Relaxed structures: PrCoGe

One point defect at a time was put into PrCoGe: Pr vacancy; O interstitial. The perfect cell has 24 atoms. Its lattice was held, and the atoms relaxed.

A neutral Pr vacancy in PrCoGe (P4/nmm), 24-atom cell, spin-polarized, relaxed in PBEsol (doubtful):
{"group": "I4mm", "cell": {"a": 8.08, "c": 13.435}, "sites": [["Co", "8d", 0, 0.2453, 0.9988], ["Co", "8d", 0, 0.2511, 0.5022], ["Ge", "2a", 0, 0, 0.4101], ["Ge", "2a", 0, 0, 0.901], ["Ge", "4b", 0, 0.5, 0.408], ["Ge", "8c", 0.2445, 0.2445, 0.0954], ["Pr", "2a", 0, 0, 0.6569], ["Pr", "4b", 0, 0.5, 0.157], ["Pr", "8c", 0.2476, 0.2476, 0.3393]]}
